Relaxed structures: PdNi5Al6

Biaxial strain was applied to PdNi5Al6 in the (010) plane. Positive strain is tensile. The atoms and the rest of the lattice relaxed, so that the only stress is the imposed one.

PdNi5Al6 (C2/m), -1.5% biaxial strain in the (010) plane, relaxed in PBEsol (VASP):
{"group": "C2/m", "cell": {"a": 8.09, "b": 5.911, "c": 6.374, "beta": 108.27}, "sites": [["Al", "4e", 0.25, 0.25, 0], ["Al", "8j", 0.0854, 0.2577, 0.341], ["Ni", "2b", 0, 0.5, 0], ["Ni", "4i", 0.1649, 0, 0.6642], ["Ni", "4i", 0.1687, 0.5, 0.6715], ["Pd", "2a", 0, 0, 0]]}

PdNi5Al6 (C2/m), -0.75% biaxial strain in the (010) plane, relaxed in PBEsol (VASP):
{"group": "C2/m", "cell": {"a": 8.152, "b": 5.847, "c": 6.423, "beta": 108.27}, "sites": [["Al", "4e", 0.25, 0.25, 0], ["Al", "8j", 0.0855, 0.2573, 0.3414], ["Ni", "2b", 0, 0.5, 0], ["Ni", "4i", 0.165, 0, 0.6649], ["Ni", "4i", 0.1687, 0.5, 0.6722], ["Pd", "2a", 0, 0, 0]]}

PdNi5Al6 (C2/m), +0.75% biaxial strain in the (010) plane, relaxed in PBEsol (VASP):
{"group": "C2/m", "cell": {"a": 8.275, "b": 5.722, "c": 6.52, "beta": 108.27}, "sites": [["Al", "4e", 0.25, 0.25, 0], ["Al", "8j", 0.0857, 0.2564, 0.342], ["Ni", "2b", 0, 0.5, 0], ["Ni", "4i", 0.1654, 0, 0.6661], ["Ni", "4i", 0.1687, 0.5, 0.6729], ["Pd", "2a", 0, 0, 0]]}

PdNi5Al6 (C2/m), +1.5% biaxial strain in the (010) plane, relaxed in PBEsol (VASP):
{"group": "C2/m", "cell": {"a": 8.337, "b": 5.677, "c": 6.568, "beta": 108.27}, "sites": [["Al", "4e", 0.25, 0.25, 0], ["Al", "8j", 0.0858, 0.2559, 0.3422], ["Ni", "2b", 0, 0.5, 0], ["Ni", "4i", 0.1656, 0, 0.6665], ["Ni", "4i", 0.1687, 0.5, 0.6731], ["Pd", "2a", 0, 0, 0]]}

PdNi5Al6 (C2/m), +1.5% biaxial strain in the (010) plane, other dimensions held, relaxed in PBEsol (VASP):
{"group": "C2/m", "cell": {"a": 8.337, "b": 5.782, "c": 6.568, "beta": 108.27}, "sites": [["Al", "4e", 0.25, 0.25, 0], ["Al", "8j", 0.0857, 0.2564, 0.3418], ["Ni", "2b", 0, 0.5, 0], ["Ni", "4i", 0.1654, 0, 0.6658], ["Ni", "4i", 0.1686, 0.5, 0.6728], ["Pd", "2a", 0, 0, 0]]}
